Relaxed structures: PtPdSi2

In PtPdSi2, one Si atom in 16 (next to 4 Pd and 2 Pt) was replaced by Al, Ge or As. All runs used one cell of 32 atoms, in which the atoms and the lattice relaxed.

PtPdSi2 (P4mm), relaxed in PBE (Quantum ESPRESSO):
{"group": "P4mm", "cell": {"a": 3.424, "c": 4.995}, "sites": [["Pd", "1b", 0.5, 0.5, 0.6714], ["Pt", "1a", 0, 0, 0.3276], ["Si", "1a", 0, 0, 0.8377], ["Si", "1b", 0.5, 0.5, 0.1633]]}

Al substituting for Si (next to 4 Pd and 2 Pt) in PtPdSi2 (P4mm), 1 in 16, relaxed in PBE (Quantum ESPRESSO):
{"group": "I4mm", "cell": {"a": 9.659, "c": 10.051}, "sites": [["Al", "2a", 0, 0, 0.9214], ["Pd", "8d", 0, 0.2517, 0.3362], ["Pd", "8d", 0, 0.2533, 0.835], ["Pt", "2a", 0, 0, 0.1694], ["Pt", "2a", 0, 0, 0.6609], ["Pt", "4b", 0, 0.5, 0.1607], ["Pt", "8c", 0.2487, 0.2487, 0.664], ["Si", "2a", 0, 0, 0.419], ["Si", "4b", 0, 0.5, 0.4184], ["Si", "8c", 0.2482, 0.2482, 0.9192], ["Si", "8d", 0, 0.2474, 0.0821], ["Si", "8d", 0, 0.2499, 0.5812]]}

Ge substituting for Si (next to 4 Pd and 2 Pt) in PtPdSi2 (P4mm), 1 in 16, relaxed in PBE (Quantum ESPRESSO):
{"group": "I4mm", "cell": {"a": 9.705, "c": 10.018}, "sites": [["Ge", "2a", 0, 0, 0.9186], ["Pd", "8d", 0, 0.2511, 0.3364], ["Pd", "8d", 0, 0.2552, 0.8348], ["Pt", "2a", 0, 0, 0.1703], ["Pt", "2a", 0, 0, 0.6592], ["Pt", "4b", 0, 0.5, 0.1625], ["Pt", "8c", 0.2497, 0.2497, 0.1637], ["Si", "2a", 0, 0, 0.4177], ["Si", "4b", 0, 0.5, 0.4192], ["Si", "8c", 0.25, 0.25, 0.9186], ["Si", "8d", 0, 0.2503, 0.5817], ["Si", "8d", 0, 0.2507, 0.0825]]}

As substituting for Si (next to 4 Pd and 2 Pt) in PtPdSi2 (P4mm), 1 in 16, relaxed in PBE (Quantum ESPRESSO):
{"group": "I4mm", "cell": {"a": 9.724, "c": 10.035}, "sites": [["As", "2a", 0, 0, 0.9181], ["Pd", "8d", 0, 0.2516, 0.337], ["Pd", "8d", 0, 0.2568, 0.8349], ["Pt", "2a", 0, 0, 0.174], ["Pt", "2a", 0, 0, 0.6548], ["Pt", "4b", 0, 0.5, 0.1626], ["Pt", "8c", 0.2494, 0.2494, 0.1631], ["Si", "2a", 0, 0, 0.4159], ["Si", "4b", 0, 0.5, 0.4198], ["Si", "8c", 0.2495, 0.2495, 0.4179], ["Si", "8d", 0, 0.2508, 0.582], ["Si", "8d", 0, 0.2518, 0.0832]]}
